Relaxed structures: TaSiC2

One point defect at a time was put into TaSiC2: C vacancy (4-fold site); Si-on-C antisite (4-fold site); C vacancy (3-fold site). The perfect cell has 32 atoms. Its lattice was held, and the atoms relaxed.

A neutral C vacancy (4-fold site) in TaSiC2 (P63mc), 32-atom cell, relaxed in PBEsol (VASP):
{"group": "P3m1", "cell": {"a": 6.407, "c": 10.98}, "sites": [["C", "1b", "1/3", "2/3", 0.2614], ["C", "1c", "2/3", "1/3", 0.4937], ["C", "1c", "2/3", "1/3", 0.9769], ["C", "3d", 0.0155, 0.5077, 0.7544], ["C", "3d", 0.1686, 0.3373, 0.491], ["C", "3d", 0.1704, 0.3408, 0.982], ["C", "3d", 0.3383, 0.1691, 0.266], ["Si", "1a", 0, 0, 0.982], ["Si", "1b", "1/3", "2/3", 0.4385], ["Si", "3d", 0.0017, 0.5008, 0.9309], ["Si", "3d", 0.3336, 0.1668, 0.4461], ["Ta", "1c", "2/3", "1/3", 0.1812], ["Ta", "1c", "2/3", "1/3", 0.6897], ["Ta", "3d", 0.1495, 0.299, 0.6868], ["Ta", "3d", 0.1636, 0.3271, 0.1834]]}

A neutral Si-on-C antisite (4-fold site) in TaSiC2 (P63mc), 32-atom cell, relaxed in PBEsol (VASP):
{"group": "P3m1", "cell": {"a": 6.407, "c": 10.98}, "sites": [["C", "1a", 0, 0, 0.4902], ["C", "1a", 0, 0, 0.9842], ["C", "1c", "2/3", "1/3", 0.2588], ["C", "3d", 0.1618, 0.3236, 0.2645], ["C", "3d", 0.3383, 0.1691, 0.7619], ["C", "3d", 0.5007, 0.0014, 0.4728], ["C", "3d", 0.5071, 0.0142, 0.994], ["Si", "1b", "1/3", "2/3", 0.0065], ["Si", "1b", "1/3", "2/3", 0.7934], ["Si", "1c", "2/3", "1/3", 0.433], ["Si", "3d", 0.1645, 0.3289, 0.4389], ["Si", "3d", 0.3335, 0.1668, 0.9356], ["Ta", "1a", 0, 0, 0.1795], ["Ta", "1a", 0, 0, 0.6904], ["Ta", "3d", 0.0054, 0.5027, 0.1892], ["Ta", "3d", 0.5101, 0.0202, 0.6671]]}

A neutral C vacancy (3-fold site) in TaSiC2 (P63mc), 32-atom cell, relaxed in PBEsol (VASP):
{"group": "P3m1", "cell": {"a": 6.407, "c": 10.98}, "sites": [["C", "1a", 0, 0, 0.9888], ["C", "1b", "1/3", "2/3", 0.7587], ["C", "1c", "2/3", "1/3", 0.2554], ["C", "3d", 0.1621, 0.3241, 0.2732], ["C", "3d", 0.3255, 0.1627, 0.7585], ["C", "3d", 0.5003, 0.0007, 0.9901], ["C", "3d", 0.5024, 0.0048, 0.4804], ["Si", "1b", "1/3", "2/3", 0.9434], ["Si", "1c", "2/3", "1/3", 0.435], ["Si", "3d", 0.1634, 0.3267, 0.4569], ["Si", "3d", 0.3312, 0.1656, 0.9369], ["Ta", "1a", 0, 0, 0.1878], ["Ta", "1a", 0, 0, 0.6569], ["Ta", "3d", 0.0093, 0.5046, 0.19], ["Ta", "3d", 0.5009, 0.0017, 0.6791]]}
